Relaxed structures: HfNbS4

Sheets with different numbers of (100) layers were taken from layered HfNbS4, stacked as in the bulk. Indices refer to the conventional cell of the ordered crystal (P2/m). On the hexagonal axes of the simpler crystal in which Nb and Hf aren't told apart, (100) is of the type {0001}. Each sheet stands free in vacuum, and its atoms and in-plane lattice relaxed.

HfNbS4 (P2/m), relaxed in rev-vdW-DF2 (CP2K):
{"group": "P2/m", "cell": {"a": 5.831, "b": 3.474, "c": 6.05, "beta": 90.23}, "sites": [["Hf", "1f", 0, 0.5, 0.5], ["Nb", "1a", 0, 0, 0], ["S", "2m", 0.2596, 0, 0.3288], ["S", "2n", 0.2589, 0.5, 0.8377]]}

A sheet of HfNbS4 (P2/m), 1 layer, relaxed in rev-vdW-DF2 (CP2K):
6
Lattice="6.0546 0 0 0 3.4755 0 0 0 16.031" pbc="T T F"
S 1.987 0 6.503
S 5.066 1.738 6.507
Nb 0 0 8.016
Hf 3.027 1.738 8.016
S 4.067 0 9.528
S 0.988 1.738 9.524

A sheet of HfNbS4 (P2/m), 2 layers, relaxed in rev-vdW-DF2 (CP2K):
12
Lattice="6.0525 0 0 0 3.4749 0 0 0 21.7558" pbc="T T F"
S 1.988 0 6.44
S 5.071 1.737 6.447
Hf 3.029 1.737 7.948
Nb 0 0 7.963
S 4.069 0 9.467
S 0.993 1.737 9.465
S 2.001 0 12.289
S 5.076 1.737 12.291
Nb 0.017 0 13.792
Hf 3.04 1.737 13.808
S 4.081 0 15.316
S 0.999 1.737 15.309

A sheet of HfNbS4 (P2/m), 4 layers, relaxed in PBE+D3(BJ) (VASP):
24
Lattice="6.0015 0 0 0 3.4426 0 0 0 33.2052" pbc="T T F"
S 1.954 0 6.483
S 5.03 1.721 6.496
Nb 5.995 0 8.012
Hf 2.998 1.721 7.997
S 4.038 0 9.517
S 0.97 1.721 9.51
S 1.972 0 12.226
S 5.045 1.721 12.236
Nb 0.014 0 13.741
Hf 3.015 1.721 13.74
S 0.985 1.721 15.245
S 4.057 0 15.255
S 1.994 0 17.951
S 5.067 1.721 17.96
Nb 0.036 0 19.464
Hf 3.037 1.721 19.465
S 4.079 0 20.979
S 1.007 1.721 20.969
S 2.014 0 23.689
S 5.082 1.721 23.695
Nb 0.056 0 25.193
Hf 3.054 1.721 25.208
S 4.098 0 26.722
S 1.022 1.721 26.709

A sheet of HfNbS4 (P2/m), 4 layers, relaxed in rev-vdW-DF2 (CP2K):
24
Lattice="6.0517 0 0 0 3.4739 0 0 0 33.2052" pbc="T T F"
S 1.982 0 6.344
S 5.062 1.737 6.35
Nb 6.045 0 7.864
Hf 3.021 1.737 7.856
S 4.064 0 9.372
S 0.986 1.737 9.369
S 2.018 0 12.178
S 5.096 1.737 12.181
Nb 0.034 0 13.69
Hf 3.061 1.737 13.693
S 4.1 0 15.206
S 1.019 1.737 15.2
S 2.002 0 17.999
S 5.083 1.737 18.005
Nb 0.017 0 19.515
Hf 3.041 1.737 19.512
S 4.084 0 21.027
S 1.006 1.737 21.024
S 2.038 0 23.834
S 5.116 1.737 23.837
Nb 0.057 0 25.341
Hf 3.081 1.737 25.35
S 4.12 0 26.861
S 1.04 1.737 26.856
